Orthorhombic La3Li2Sn2 from first principles

La3Li2Sn2 was modelled from La3Zn2Sn2 (Immm) by replacing Zn by Li.

VASP relaxed the cell in r2SCAN, with PBE PAW potentials (Li_sv, Sn_d, La), a 520 eV cutoff, Gaussian smearing of 0.1 eV. A copy was also relaxed with PBEsol (VASP) and the machine-learned potential MACE-MPA-0.

Computing times, on virtual CPUs of a shared Intel Xeon server
Method | k-points | One run
r2SCAN (VASP) | 8×8×8 | 7.5 min on 16 CPUs
PBEsol (VASP) | 8×8×8 | 3.9 min on 6 CPUs
MACE-MPA-0 | n/a | under 1 s on 1 CPU
One run is the wall time to compute the 7-atom cell from scratch, at fixed geometry with those k-points, plus any analysis of its bands, orbitals and charges, which differs between methods.

The density of states is a broadened average over interpolated bands, and can be 20% or more from the value at the Fermi level itself.

Orthorhombic, Immm (No. 71), with a = 4.642 Å, b = 4.746 Å, c = 18.878 Å
Li 4i (0, 0, 0.4322)
Sn 4j (1/2, 0, 0.1399)
La 2a (0, 0, 0), 4j (0, 1/2, 0.1843)

Formation energy (eV/atom): r2SCAN gives −0.597, PBEsol gives −0.489, MACE-MPA-0 gives −0.489
Volume per atom (Å³): r2SCAN gives 29.71, PBEsol gives 28.29, MACE-MPA-0 gives 29.42
Bulk modulus (GPa): MACE-MPA-0 gives 36
Density of states at E_F (states/eV per atom): r2SCAN gives 0.90, PBEsol gives 1.04

It has no band gap in r2SCAN, and the states at the Fermi level are mainly La d.

At 0 K, MACE-MPA-0 finds it unstable, with imaginary vibration in a supercell of 28 atoms (down to 44i cm⁻¹).